Relaxed structures: Pt5Ni3Cu8

In Pt5Ni3Cu8, one Pt atom in 15 (site 1 of 3) was replaced by Pd or Au. All runs used one cell of 48 atoms, in which the atoms and the lattice relaxed.

Pt5Ni3Cu8 (C2/m), relaxed in r2SCAN:
{"group": "C2/m", "cell": {"a": 8.584, "b": 2.677, "c": 17.952, "beta": 102.14}, "sites": [["Cu", "4i", 0.2218, 0.5, 0.1696], ["Cu", "4i", 0.2317, 0, 0.2997], ["Cu", "4i", 0.2383, 0, 0.0557], ["Cu", "4i", 0.2438, 0.5, 0.4331], ["Ni", "2b", 0, 0.5, 0], ["Ni", "4i", 0.0206, 0, 0.8898], ["Pt", "2d", 0, 0.5, 0.5], ["Pt", "4i", 0.0125, 0, 0.6336], ["Pt", "4i", 0.0238, 0.5, 0.7681]]}

Pt5Ni3Cu8 (C2/m), relaxed in PBEsol:
{"group": "C2/m", "cell": {"a": 8.555, "b": 2.66, "c": 17.879, "beta": 101.93}, "sites": [["Cu", "4i", 0.2235, 0.5, 0.1708], ["Cu", "4i", 0.2328, 0, 0.3005], ["Cu", "4i", 0.2391, 0, 0.0561], ["Cu", "4i", 0.2441, 0.5, 0.4334], ["Ni", "2b", 0, 0.5, 0], ["Ni", "4i", 0.0192, 0, 0.889], ["Pt", "2d", 0, 0.5, 0.5], ["Pt", "4i", 0.0117, 0, 0.6332], ["Pt", "4i", 0.0225, 0.5, 0.7671]]}

Pt5Ni3Cu8 (C2/m), relaxed in HSE06:
{"group": "C2/m", "cell": {"a": 8.699, "b": 2.689, "c": 17.893, "beta": 102.47}, "sites": [["Cu", "4i", 0.2199, 0.5, 0.1712], ["Cu", "4i", 0.23, 0, 0.3003], ["Cu", "4i", 0.2378, 0, 0.0562], ["Cu", "4i", 0.2431, 0.5, 0.4333], ["Ni", "2b", 0, 0.5, 0], ["Ni", "4i", 0.0217, 0, 0.8893], ["Pt", "2d", 0, 0.5, 0.5], ["Pt", "4i", 0.0138, 0, 0.6334], ["Pt", "4i", 0.026, 0.5, 0.7678]]}

Pt5Ni3Cu8 (C2/m), relaxed in HISS:
{"group": "C2/m", "cell": {"a": 8.705, "b": 2.681, "c": 17.826, "beta": 102.62}, "sites": [["Cu", "4i", 0.2183, 0.5, 0.1712], ["Cu", "4i", 0.2287, 0, 0.3002], ["Cu", "4i", 0.2373, 0, 0.0562], ["Cu", "4i", 0.2426, 0.5, 0.4333], ["Ni", "2b", 0, 0.5, 0], ["Ni", "4i", 0.0227, 0, 0.8893], ["Pt", "2d", 0, 0.5, 0.5], ["Pt", "4i", 0.0148, 0, 0.6334], ["Pt", "4i", 0.0276, 0.5, 0.7679]]}

Pd substituting for Pt (site 1 of 3) in Pt5Ni3Cu8 (C2/m), 1 in 15, relaxed in r2SCAN:
48
Lattice="4.2901 -4.0147 -0.0439 -4.2901 -4.0147 0.0439 3.6047 0 -17.5808" pbc="T T T"
Cu 5.446 -5.351 -16.629
Cu 1.156 -4.015 -16.582
Cu 5.446 -2.678 -16.629
Ni 7.319 -4.015 -15.685
Ni 3.028 -5.35 -15.642
Ni 3.028 -2.679 -15.642
Cu 0.606 -5.354 -14.577
Cu 4.897 -4.015 -14.62
Cu 0.606 -2.675 -14.577
Pt 2.564 -6.691 -13.501
Pt 2.564 -4.015 -13.501
Pt 2.564 -1.338 -13.501
Cu 4.514 -5.353 -12.332
Cu 0.223 -4.015 -12.289
Cu 4.514 -2.676 -12.332
Pt 6.469 -4.015 -11.179
Pt 2.179 -5.352 -11.137
Pt 2.179 -2.677 -11.137
Cu 4.135 -4.015 -9.984
Cu -0.153 -5.353 -9.941
Cu -0.153 -2.676 -9.941
Pt 1.806 -6.692 -8.789
Pt 1.803 -4.015 -8.785
Pt 1.806 -1.338 -8.789
Cu 3.763 -5.351 -7.633
Cu -0.529 -4.015 -7.581
Cu 3.763 -2.678 -7.633
Pt 1.428 -5.352 -6.441
Pt -2.857 -4.015 -6.393
Pt 1.428 -2.677 -6.441
Cu 3.38 -4.015 -5.293
Cu -0.905 -5.359 -5.242
Cu -0.905 -2.67 -5.242
Pt 1.043 -6.689 -4.077
Pd 1.045 -4.015 -4.079
Pt 1.043 -1.34 -4.077
Cu 2.999 -5.359 -3.015
Cu -1.284 -4.015 -2.965
Cu 2.999 -2.67 -3.015
Ni 0.571 -5.365 -1.933
Ni -3.723 -4.015 -1.898
Ni 0.571 -2.665 -1.933
Cu -1.846 -5.351 -0.963
Cu 2.439 -4.015 -1.02
Cu -1.846 -2.679 -0.963
Ni -0.007 -6.694 0.001
Ni -0.002 -4.015 -0.006
Ni -0.007 -1.336 0.001

Pd substituting for Pt (site 1 of 3) in Pt5Ni3Cu8 (C2/m), 1 in 15, relaxed in PBEsol:
48
Lattice="4.2753 -3.9875 -0.0345 -4.2753 -3.9875 0.0345 3.5541 0 -17.5187" pbc="T T T"
Cu 5.397 -5.315 -16.557
Cu 5.397 -2.66 -16.557
Cu 1.122 -3.988 -16.52
Ni 2.993 -5.314 -15.573
Ni 7.269 -3.988 -15.607
Ni 2.993 -2.661 -15.573
Cu 0.584 -5.318 -14.51
Cu 4.859 -3.988 -14.543
Cu 0.584 -2.657 -14.51
Pt 2.535 -6.646 -13.438
Pt 2.535 -3.988 -13.437
Pt 2.535 -1.329 -13.438
Cu 4.479 -5.317 -12.27
Cu 4.479 -2.658 -12.27
Cu 0.203 -3.988 -12.236
Pt 2.152 -5.316 -11.09
Pt 6.427 -3.988 -11.123
Pt 2.152 -2.659 -11.09
Cu -0.171 -5.317 -9.906
Cu 4.102 -3.988 -9.939
Cu -0.171 -2.658 -9.906
Pt 1.78 -6.646 -8.758
Pt 1.778 -3.988 -8.754
Pt 1.78 -1.329 -8.758
Cu 3.731 -5.315 -7.606
Cu -0.546 -3.988 -7.565
Cu 3.731 -2.66 -7.606
Pt 1.404 -5.316 -6.425
Pt -2.867 -3.988 -6.386
Pt 1.404 -2.659 -6.425
Cu 3.35 -3.988 -5.282
Cu -0.921 -5.322 -5.242
Cu -0.921 -2.653 -5.242
Pt 1.02 -6.644 -4.079
Pd 1.022 -3.988 -4.082
Pt 1.02 -1.331 -4.079
Cu 2.97 -5.322 -3.019
Cu -1.298 -3.988 -2.98
Cu 2.97 -2.653 -3.019
Ni 0.556 -5.326 -1.942
Ni -3.724 -3.988 -1.914
Ni 0.556 -2.649 -1.942
Cu -1.847 -5.315 -0.972
Cu 2.423 -3.988 -1.017
Cu -1.847 -2.66 -0.972
Ni -0.006 -6.647 0
Ni -0.002 -3.988 -0.006
Ni -0.006 -1.328 0

Pd substituting for Pt (site 1 of 3) in Pt5Ni3Cu8 (C2/m), 1 in 15, relaxed in HSE06:
48
Lattice="4.3451 -4.0331 -0.049 -4.3451 -4.0331 0.049 3.6724 0 -17.5235" pbc="T T T"
Ni 3.664 -6.725 -17.519
Ni 3.664 -1.341 -17.519
Cu 5.531 -5.376 -16.567
Cu 5.531 -2.69 -16.567
Cu 1.187 -4.033 -16.515
Ni 3.077 -5.374 -15.583
Ni 7.423 -4.033 -15.633
Ni 3.077 -2.692 -15.583
Cu 0.611 -5.379 -14.499
Cu 4.957 -4.033 -14.547
Cu 0.611 -2.687 -14.499
Pt 2.595 -6.722 -13.45
Pt 2.594 -4.033 -13.45
Pt 2.595 -1.345 -13.45
Cu 4.57 -5.378 -12.284
Cu 4.57 -2.688 -12.284
Cu 0.224 -4.033 -12.236
Pt 2.208 -5.376 -11.097
Pt 6.553 -4.033 -11.145
Pt 2.208 -2.691 -11.097
Cu 4.195 -4.033 -9.952
Cu -0.148 -5.378 -9.904
Cu -0.148 -2.689 -9.904
Pt 1.841 -6.722 -8.763
Pt 1.838 -4.033 -8.758
Pt 1.841 -1.344 -8.763
Cu 3.828 -5.376 -7.616
Cu -0.518 -4.033 -7.559
Cu 3.828 -2.69 -7.616
Pt 1.468 -5.378 -6.428
Pt -2.872 -4.033 -6.373
Pt 1.468 -2.688 -6.428
Cu 3.447 -4.033 -5.291
Cu -0.893 -5.384 -5.236
Cu -0.893 -2.682 -5.236
Pt 1.08 -6.722 -4.071
Pd 1.081 -4.033 -4.072
Pt 1.08 -1.344 -4.071
Cu 3.06 -5.384 -3.034
Cu -1.277 -4.033 -2.977
Cu 3.06 -2.683 -3.034
Ni 0.587 -5.392 -1.927
Ni -3.76 -4.033 -1.895
Ni 0.587 -2.674 -1.927
Cu -1.864 -5.376 -0.965
Cu 2.476 -4.033 -1.026
Cu -1.864 -2.69 -0.965
Ni -0.001 -4.033 -0.008

Pd substituting for Pt (site 1 of 3) in Pt5Ni3Cu8 (C2/m), 1 in 15, relaxed in HISS:
48
Lattice="4.3489 -4.0209 -0.0519 -4.3489 -4.0209 0.0519 3.688 0 -17.4537" pbc="T T T"
Ni 3.679 -6.705 -17.449
Ni 3.679 -1.336 -17.449
Cu 5.543 -5.36 -16.504
Cu 5.543 -2.681 -16.504
Cu 1.197 -4.021 -16.449
Ni 7.431 -4.021 -15.573
Ni 3.08 -5.361 -15.518
Ni 3.08 -2.681 -15.518
Cu 4.958 -4.021 -14.491
Cu 0.609 -5.363 -14.44
Cu 0.609 -2.679 -14.44
Pt 2.595 -6.702 -13.399
Pt 2.594 -4.021 -13.399
Pt 2.595 -1.34 -13.399
Cu 4.573 -5.361 -12.238
Cu 0.224 -4.021 -12.187
Cu 4.573 -2.68 -12.238
Pt 2.211 -5.36 -11.054
Pt 6.559 -4.021 -11.105
Pt 2.211 -2.682 -11.054
Cu -0.145 -5.361 -9.864
Cu 4.202 -4.021 -9.915
Cu -0.145 -2.68 -9.864
Pt 1.848 -6.702 -8.727
Pt 1.846 -4.021 -8.725
Pt 1.848 -1.34 -8.727
Cu 3.84 -5.36 -7.587
Cu 3.84 -2.682 -7.587
Cu -0.509 -4.021 -7.528
Pt 1.481 -5.361 -6.403
Pt 1.481 -2.681 -6.403
Pt -2.862 -4.021 -6.344
Cu 3.463 -4.021 -5.27
Cu -0.88 -5.369 -5.213
Cu -0.88 -2.673 -5.213
Pt 1.096 -6.703 -4.052
Pd 1.097 -4.021 -4.053
Pt 1.096 -1.339 -4.052
Cu 3.079 -5.368 -3.023
Cu -1.263 -4.021 -2.964
Cu 3.079 -2.674 -3.023
Ni 0.597 -5.376 -1.917
Ni -3.753 -4.021 -1.886
Ni 0.597 -2.666 -1.917
Cu -1.861 -5.36 -0.959
Cu 2.483 -4.021 -1.023
Cu -1.861 -2.682 -0.959
Ni -0.003 -4.021 -0.005

Au substituting for Pt (site 1 of 3) in Pt5Ni3Cu8 (C2/m), 1 in 15, relaxed in r2SCAN:
48
Lattice="4.2913 -4.0242 -0.0445 -4.2913 -4.0242 0.0445 3.608 0 -17.6124" pbc="T T T"
Ni 3.608 -6.712 -17.597
Ni 3.614 -4.024 -17.609
Ni 3.608 -1.336 -17.597
Cu 5.452 -5.362 -16.646
Cu 1.161 -4.024 -16.593
Cu 5.452 -2.686 -16.646
Ni 3.033 -5.362 -15.664
Ni 7.326 -4.024 -15.706
Ni 3.033 -2.687 -15.664
Cu 0.607 -5.369 -14.598
Cu 4.9 -4.024 -14.641
Cu 0.607 -2.679 -14.598
Pt 2.566 -6.707 -13.526
Pt 2.565 -4.024 -13.527
Pt 2.566 -1.341 -13.526
Cu 4.516 -5.366 -12.359
Cu 4.516 -2.683 -12.359
Cu 0.224 -4.024 -12.316
Pt 2.179 -5.364 -11.166
Pt 6.47 -4.024 -11.205
Pt 2.179 -2.684 -11.166
Cu -0.154 -5.367 -9.973
Cu 4.135 -4.024 -10.015
Cu -0.154 -2.682 -9.973
Pt 1.806 -6.707 -8.82
Pt 1.801 -4.024 -8.817
Pt 1.806 -1.341 -8.82
Cu 3.763 -5.36 -7.668
Cu 3.763 -2.689 -7.668
Cu -0.531 -4.024 -7.615
Pt 1.423 -5.371 -6.484
Pt 1.423 -2.677 -6.484
Pt -2.854 -4.024 -6.418
Cu -0.916 -5.391 -5.272
Cu 3.386 -4.024 -5.336
Cu -0.916 -2.657 -5.272
Pt 1.041 -6.722 -4.091
Au 1.036 -4.024 -4.074
Pt 1.041 -1.326 -4.091
Cu 3.01 -5.389 -2.999
Cu 3.01 -2.66 -2.999
Cu -1.302 -4.024 -2.933
Ni 0.577 -5.395 -1.91
Ni -3.719 -4.024 -1.89
Ni 0.577 -2.653 -1.91
Cu 2.447 -4.024 -1.003
Cu -1.84 -5.363 -0.936
Cu -1.84 -2.686 -0.936

Au substituting for Pt (site 1 of 3) in Pt5Ni3Cu8 (C2/m), 1 in 15, relaxed in PBEsol:
48
Lattice="4.2777 -3.997 -0.0362 -4.2777 -3.997 0.0362 3.5629 0 -17.5438" pbc="T T T"
Ni 3.563 -6.666 -17.53
Ni 3.568 -3.997 -17.541
Ni 3.563 -1.328 -17.53
Cu 5.408 -5.326 -16.57
Cu 5.408 -2.668 -16.57
Cu 1.131 -3.997 -16.527
Ni 3.002 -5.326 -15.591
Ni 7.281 -3.997 -15.625
Ni 3.002 -2.668 -15.591
Cu 4.866 -3.997 -14.56
Cu 0.587 -5.332 -14.525
Cu 0.587 -2.662 -14.525
Pt 2.54 -6.662 -13.458
Pt 2.539 -3.997 -13.459
Pt 2.54 -1.332 -13.458
Cu 4.484 -5.329 -12.293
Cu 0.205 -3.997 -12.258
Cu 4.484 -2.665 -12.293
Pt 2.155 -5.328 -11.115
Pt 6.433 -3.997 -11.146
Pt 2.155 -2.666 -11.115
Cu 4.105 -3.997 -9.967
Cu -0.17 -5.33 -9.932
Cu -0.17 -2.664 -9.932
Pt 1.783 -6.662 -8.785
Pt 1.779 -3.997 -8.782
Pt 1.783 -1.332 -8.785
Cu 3.734 -5.324 -7.638
Cu -0.546 -3.997 -7.593
Cu 3.734 -2.67 -7.638
Pt 1.403 -5.335 -6.463
Pt 1.403 -2.659 -6.463
Pt -2.864 -3.997 -6.407
Cu -0.928 -5.35 -5.268
Cu 3.359 -3.997 -5.32
Cu -0.928 -2.644 -5.268
Pt 1.022 -6.676 -4.09
Au 1.018 -3.997 -4.073
Pt 1.022 -1.318 -4.09
Cu 2.985 -5.35 -3.004
Cu 2.985 -2.644 -3.004
Cu -1.312 -3.997 -2.949
Ni 0.563 -5.357 -1.918
Ni -3.719 -3.997 -1.904
Ni 0.563 -2.637 -1.918
Cu 2.432 -3.997 -1.003
Cu -1.841 -5.326 -0.947
Cu -1.841 -2.668 -0.947

Au substituting for Pt (site 1 of 3) in Pt5Ni3Cu8 (C2/m), 1 in 15, relaxed in HSE06:
48
Lattice="4.3505 -4.0396 -0.0501 -4.3505 -4.0396 0.0501 3.6812 0 -17.5501" pbc="T T T"
Ni 3.682 -6.737 -17.531
Ni 3.682 -1.342 -17.531
Cu 5.545 -5.383 -16.579
Cu 5.545 -2.696 -16.579
Cu 1.196 -4.04 -16.523
Ni 7.439 -4.04 -15.654
Ni 3.085 -5.378 -15.6
Ni 3.085 -2.701 -15.6
Cu 4.964 -4.04 -14.562
Cu 0.611 -5.39 -14.515
Cu 0.611 -2.689 -14.515
Pt 2.598 -6.732 -13.472
Pt 2.596 -4.04 -13.474
Pt 2.598 -1.347 -13.472
Cu 4.574 -5.387 -12.306
Cu 0.223 -4.04 -12.258
Cu 4.574 -2.692 -12.306
Pt 6.559 -4.04 -11.169
Pt 2.208 -5.383 -11.122
Pt 2.208 -2.696 -11.122
Cu 4.197 -4.04 -9.98
Cu -0.152 -5.387 -9.932
Cu -0.152 -2.692 -9.932
Pt 1.84 -6.733 -8.791
Pt 1.836 -4.04 -8.785
Pt 1.84 -1.346 -8.791
Cu 3.831 -5.382 -7.649
Cu -0.523 -4.04 -7.589
Cu 3.831 -2.697 -7.649
Pt 1.466 -5.393 -6.468
Pt 1.466 -2.686 -6.468
Pt -2.875 -4.04 -6.397
Cu -0.903 -5.409 -5.264
Cu 3.458 -4.04 -5.328
Cu -0.903 -2.671 -5.264
Pt 1.083 -6.75 -4.081
Au 1.079 -4.04 -4.066
Pt 1.083 -1.329 -4.081
Cu 3.081 -5.408 -3.02
Cu 3.081 -2.671 -3.02
Cu -1.291 -4.04 -2.95
Ni 0.597 -5.416 -1.903
Ni -3.754 -4.04 -1.885
Ni 0.597 -2.663 -1.903
Cu 2.493 -4.04 -1.01
Cu -1.856 -5.384 -0.938
Cu -1.856 -2.695 -0.938
Ni 0.013 -4.04 -0.003

Au substituting for Pt (site 1 of 3) in Pt5Ni3Cu8 (C2/m), 1 in 15, relaxed in HISS:
48
Lattice="4.3541 -4.0286 -0.0541 -4.3541 -4.0286 0.0541 3.7015 0 -17.4738" pbc="T T T"
Ni 3.702 -6.72 -17.453
Ni 3.702 -1.338 -17.453
Cu 5.561 -5.369 -16.51
Cu 5.561 -2.688 -16.51
Cu 1.21 -4.029 -16.45
Ni 7.452 -4.029 -15.594
Ni 3.093 -5.365 -15.533
Ni 3.093 -2.692 -15.533
Cu 0.61 -5.375 -14.45
Cu 4.967 -4.029 -14.502
Cu 0.61 -2.682 -14.45
Pt 2.598 -6.714 -13.416
Pt 2.597 -4.029 -13.419
Pt 2.598 -1.343 -13.416
Cu 4.578 -5.372 -12.257
Cu 4.578 -2.685 -12.257
Cu 0.223 -4.029 -12.205
Pt 2.212 -5.368 -11.075
Pt 6.566 -4.029 -11.127
Pt 2.212 -2.689 -11.075
Cu -0.147 -5.372 -9.888
Cu 4.206 -4.029 -9.941
Cu -0.147 -2.685 -9.888
Pt 1.85 -6.715 -8.754
Pt 1.85 -1.343 -8.754
Pt 1.846 -4.029 -8.748
Cu 3.845 -5.368 -7.617
Cu -0.511 -4.029 -7.554
Cu 3.845 -2.689 -7.617
Pt 1.482 -5.379 -6.44
Pt -2.863 -4.029 -6.365
Pt 1.482 -2.678 -6.44
Cu 3.477 -4.029 -5.305
Cu -0.887 -5.393 -5.237
Cu -0.887 -2.664 -5.237
Pt 1.102 -6.733 -4.061
Pt 1.102 -1.324 -4.061
Au 1.098 -4.029 -4.045
Cu 3.102 -5.394 -3.009
Cu 3.102 -2.663 -3.009
Cu -1.273 -4.029 -2.934
Ni 0.609 -5.402 -1.89
Ni -3.743 -4.029 -1.872
Ni 0.609 -2.655 -1.89
Cu 2.502 -4.029 -1.007
Cu -1.851 -5.37 -0.931
Cu -1.851 -2.687 -0.931
Ni 0.013 -4.029 -0.004
